Relaxed structures: WMo

Films of WMo with (110) faces were cut to different thicknesses. Each has the bulk's composition, and bare surfaces. The in-plane lattice was held at the bulk's, and all atoms relaxed.

The (110) surface of WMo (Pm-3m), 6.7 Å film, relaxed in PBEsol (VASP):
6
Lattice="3.1429 0 0 0 4.4447 0 0 0 17.4447" pbc="T T F"
W 1.571 0 6.597
Mo 0 2.222 6.553
Mo 0 0 8.722
W 1.571 2.222 8.722
W 1.571 0 10.847
Mo 0 2.222 10.892

The (110) surface of WMo (Pm-3m), 8.9 Å film, relaxed in PBEsol (VASP):
8
Lattice="3.1429 0 0 0 4.4447 0 0 0 19.667" pbc="T T F"
Mo 0 2.222 6.547
W 1.571 0 6.599
Mo 0 0 8.721
W 1.571 2.222 8.709
Mo 0 2.222 10.946
W 1.571 0 10.958
Mo 0 0 13.12
W 1.571 2.222 13.068

The (110) surface of WMo (Pm-3m), 11.1 Å film, relaxed in PBEsol (VASP):
10
Lattice="3.1429 0 0 0 4.4447 0 0 0 21.8893" pbc="T T F"
W 1.571 0 6.609
Mo 0 2.222 6.557
Mo 0 0 8.723
W 1.571 2.222 8.705
W 1.571 0 10.945
Mo 0 2.222 10.945
Mo 0 0 13.167
W 1.571 2.222 13.184
W 1.571 0 15.281
Mo 0 2.222 15.332

The (110) surface of WMo (Pm-3m), 13.3 Å film, relaxed in PBEsol (VASP):
12
Lattice="3.1429 0 0 0 4.4447 0 0 0 24.1117" pbc="T T F"
W 1.571 0 6.608
Mo 0 2.222 6.556
Mo 0 0 8.72
W 1.571 2.222 8.701
W 1.571 0 10.942
Mo 0 2.222 10.942
Mo 0 0 13.17
W 1.571 2.222 13.17
W 1.571 0 15.411
Mo 0 2.222 15.392
W 1.571 2.222 17.504
Mo 0 0 17.556
